Relaxed structures: NiOF3

In NiOF3, every Ni atom was replaced by Pd or Pt. Each began in the structure of NiOF3, and the atoms and the lattice relaxed within its symmetry.

NiOF3 (C2/m), spin-polarized, unstable to distortion according to a learned potential, relaxed in rVV10 (our DFT code):
{"group": "C2/m", "cell": {"a": 11.611, "b": 3.061, "c": 7.063, "beta": 103.55}, "sites": [["F", "4i", 0.0593, 0, 0.2236], ["F", "4i", 0.1585, 0.5, 0.967], ["F", "4i", 0.2291, 0, 0.67], ["Ni", "4i", 0.2039, 0, 0.1673], ["O", "4i", 0.0203, 0.5, 0.585]]}

NiOF3 (C2/m), spin-polarized, unstable to distortion according to a learned potential, relaxed in LDA (SIESTA):
{"group": "C2/m", "cell": {"a": 10.877, "b": 2.957, "c": 6.76, "beta": 103.98}, "sites": [["F", "4i", 0.0595, 0, 0.2411], ["F", "4i", 0.153, 0.5, 0.9653], ["F", "4i", 0.2253, 0, 0.6654], ["Ni", "4i", 0.2056, 0, 0.1665], ["O", "4i", 0.0221, 0.5, 0.589]]}

PdOF3 (C2/m), relaxed in LDA (SIESTA):
{"group": "C2/m", "cell": {"a": 10.236, "b": 3.434, "c": 7.055, "beta": 106.26}, "sites": [["F", "4i", 0.0514, 0, 0.2632], ["F", "4i", 0.1445, 0.5, 0.964], ["F", "4i", 0.2343, 0, 0.6818], ["O", "4i", 0.0267, 0.5, 0.5868], ["Pd", "4i", 0.2041, 0, 0.1651]]}

PtOF3 (C2/m), held on the lattice of NiOF3, relaxed in rVV10 (our DFT code):
{"group": "C2/m", "cell": {"a": 11.606, "b": 3.061, "c": 7.063, "beta": 103.53}, "sites": [["F", "4i", 0.016, 0, 0.1961], ["F", "4i", 0.1603, 0.5, 0.901], ["F", "4i", 0.216, 0.5, 0.3598], ["O", "4i", 0.0517, 0.5, 0.5402], ["Pt", "4i", 0.1739, 0, 0.1523]]}

PtOF3 (C2/m), held on the lattice of NiOF3, relaxed in r2SCAN+rVV10 (our DFT code):
{"group": "C2/m", "cell": {"a": 11.78, "b": 2.999, "c": 7.095, "beta": 104.67}, "sites": [["F", "4i", 0.0242, 0, 0.1921], ["F", "4i", 0.1614, 0.5, 0.9007], ["F", "4i", 0.2172, 0.5, 0.3539], ["O", "4i", 0.051, 0.5, 0.5367], ["Pt", "4i", 0.1768, 0, 0.1497]]}

PtOF3 (C2/m), held on the lattice of NiOF3, relaxed in LDA (SIESTA):
{"group": "C2/m", "cell": {"a": 11.047, "b": 2.962, "c": 6.777, "beta": 104.45}, "sites": [["F", "4i", 0.0109, 0, 0.1964], ["F", "4i", 0.1586, 0.5, 0.8987], ["F", "4i", 0.2195, 0.5, 0.3659], ["O", "4i", 0.0553, 0.5, 0.5385], ["Pt", "4i", 0.1726, 0, 0.1518]]}
